Orthorhombic HgBe2ZnS2Se2 from first principles

HgBe2ZnS2Se2 was built from HgZn3S2Se2 (Cmm2; itself made from CdZn3Se4 by substitution) by replacing 66.7% of the Zn by Be in an ordered pattern.

HSE06: hybrid DFT (our DFT code), gave the structure
r2SCAN: meta-GGA DFT (our DFT code), relaxed for itself
MACE-MPA-0: machine-learned potential, relaxed for itself

Computing times, on virtual CPUs of a shared Intel Xeon server
Method | k-points | One run
HSE06 (our DFT code) | 5×5×5 | 95 s on 2 CPUs
r2SCAN (our DFT code) | 5×5×5 | 92 s on 1 CPU
HISS (our DFT code) | 3×3×3 | 81 s on 1 CPU
G0W0@PBEsol (VASP) | 3×3×3 | not given
evGW@r2SCAN (VASP) | 2×2×2 | not given
MACE-MPA-0 | n/a | under 1 s on 1 CPU
One run is the wall time to compute the 8-atom cell from scratch, at fixed geometry with those k-points, plus any analysis of its bands, orbitals and charges, which differs between methods. Semilocal runs correct the energies, forces and stresses of HISS (our DFT code) for a coarse k-mesh, and a single run's time leaves them out.

Spin-orbit coupling is left out of the properties listed below, though the crystal holds Hg. The formation energy's elemental references include the S8 molecule.

Band gap (eV): HSE06 gives 2.29, r2SCAN gives 1.74
Formation energy (eV/atom): HSE06 gives −0.749, r2SCAN gives −0.753, MACE-MPA-0 gives −0.622
Volume per atom (Å³): HSE06 gives 19.71, r2SCAN gives 19.72, MACE-MPA-0 gives 20.24
Bulk modulus (GPa): MACE-MPA-0 gives 67
Harmonic-mean electron mass (m_e): r2SCAN gives 0.186
Harmonic-mean hole mass (m_e): r2SCAN gives 0.37

In HSE06 the gap is direct. evGW@r2SCAN tends to overestimate gaps. The self-consistent evGW@r2SCAN in the program VASP gives a band gap of 2.75 eV.

At 0 K, HSE06 finds no imaginary vibration at the zone centre.

The crystal is orthorhombic, Cmm2 (No. 35), with a = 7.491 Å, b = 7.608 Å, c = 5.533 Å. Its sites are S 4e (0, 0.262, 0.711); Be 4c (1/4, 1/4, 0.512); Zn 2b (0, 1/2, 0.986); Se 4d (0.261, 0, 0.292); Hg 2a (0, 0, 0.986). Be has 2 S at 2.17 and 2 Se at 2.26 Å; Zn has 2 S at 2.37 and 2 Se at 2.47 Å; Hg has 2 S at 2.51 and 2 Se at 2.58 Å.